Computed properties of Hf3TiZr8N4 (C2/m)

This crystal was built from HfZr2N (Immm) by replacing 25% of the Hf by Ti in an ordered pattern.

Method
Structure relaxed by r2SCAN in the program VASP. Relaxed separately: PBEsol (GPAW) and the machine-learned potential SevenNet-l3i5.

Computing times, on virtual CPUs of a shared Intel Xeon server
Method | k-points | One run
r2SCAN (VASP) | 6×4×4 | not given
PBEsol (GPAW) | 6×4×4 | 12 min on 8 CPUs
SevenNet-l3i5 | n/a | under 1 s on 1 CPU
One run is the wall time to compute the 16-atom cell from scratch, at fixed geometry with those k-points, plus any analysis of its bands, orbitals and charges, which differs between methods.

The density of states is a broadened average over interpolated bands, and can be 20% or more from the value at the Fermi level itself.

Properties
Formation energy (eV/atom): r2SCAN gives −1.052, PBEsol gives −1.021, SevenNet-l3i5 gives −0.953
Volume per atom (Å³): r2SCAN gives 17.80, PBEsol gives 17.30, SevenNet-l3i5 gives 17.83
Bulk modulus (GPa): SevenNet-l3i5 gives 123
Density of states within 0.4 eV of E_F (states/eV per atom): r2SCAN gives 0.56, PBEsol gives 0.62

It has no band gap in r2SCAN.

Stability
At 0 K, SevenNet-l3i5 finds no imaginary vibration in a supercell of 32 atoms. Its r2SCAN energy of mixing from HfZr2N and TiZr2N in the Immm structure is +7 meV/atom.

Structure
The crystal is monoclinic (C2/m). Its primitive cell in POSCAR format:
Hf3TiZr8N4
1.0
-4.3014 3.3445 0
-2.1512 -5.0175 4.9475
2.1512 5.0175 4.9475
N Zr Ti Hf
4 8 1 3
Direct
0.3624 0.1201 0.8799
0.6376 0.8799 0.1201
0.8772 0.6266 0.3734
0.1228 0.3734 0.6266
0.2462 0.0928 0.5975
0.5 0.8455 0.8455
0.7538 0.5975 0.0928
0 0.3451 0.3451
0 0.6549 0.6549
0.2462 0.4025 0.9072
0.5 0.1545 0.1545
0.7538 0.9072 0.4025
0 0 0
0.2556 0.7513 0.2487
0.5 0.5 0.5
0.7444 0.2487 0.7513